Crystal record: Hf2CO (P4/nmm)

Hf2CO was derived from Hf2CN (P4/nmm; itself made from HfN by substitution) by replacing N by O.

r2SCAN: meta-GGA DFT (our DFT code), gave the structure
HSE06: hybrid DFT (our DFT code), relaxed for itself
PBEsol: plane-wave DFT (our DFT code), relaxed for itself
SevenNet-0: machine-learned potential, relaxed for itself

Computing times, on virtual CPUs of a shared AMD EPYC server
Method | k-points | One run
r2SCAN (our DFT code) | 12×12×4 | 68 s on 1 CPU
PBEsol (our DFT code) | 12×12×4 | 41 s on 1 CPU
LAK (VASP) | 12×12×4 | not given
HSE06 (our DFT code) | 10×10×3 | 64 s on 4 CPUs
SevenNet-0 | n/a | under 1 s on 1 CPU
One run is the wall time to compute the 8-atom cell from scratch, at fixed geometry with those k-points, plus any analysis of its bands, orbitals and charges, which differs between methods.

A machine-learned potential finds that this structure, once disturbed, distorts and gains at least 25 meV per atom. The formation energy's elemental references include diamond-cubic C. HSE06 tends to make a metal's bands too wide and its moments too large, so a GGA is often nearer to measurement. The density of states is a broadened average over interpolated bands, and can be 20% or more from the value at the Fermi level itself.

Property | r2SCAN | HSE06 | PBEsol | SevenNet-0
Formation energy (eV/atom) | −1.755 | −1.629 | −1.686 | −1.773
Volume per atom (Å³) | 12.12 | 12.06 | 11.91 | 12.11
Bulk modulus (GPa) | n/a | 231 | 227 | 201
Density of states at E_F (states/eV per atom) | 0.32 | 0.28 | 0.34 | n/a
Shear modulus (GPa) | n/a | n/a | 94 | 95
Debye temperature from elasticity (K) | n/a | n/a | 386 | 388

It has no band gap in r2SCAN, and the states at the Fermi level are mainly Hf d. It has none in HSE06 either. In VASP, PBEsol gives a shear modulus of 102 GPa (while in our DFT code it gives 94 GPa) and a Debye temperature from elasticity of 401 K (while in our DFT code it gives 386 K). GAM in the program VASP disagrees on the formation energy, giving −1.030 eV/atom.

At 0 K, PBEsol finds no imaginary vibration at the zone centre.

The crystal is tetragonal (P4/nmm). Its primitive cell in POSCAR format:
Hf2CO
1.0
3.2412 0 0
0 3.2412 0
0 0 9.2269
C O Hf
2 2 4
Direct
0 0.5 0.3671
0.5 0 0.6329
0.5 0 0.1356
0 0.5 0.8644
0.5 0 0.8724
0 0.5 0.1276
0.5 0 0.3822
0 0.5 0.6178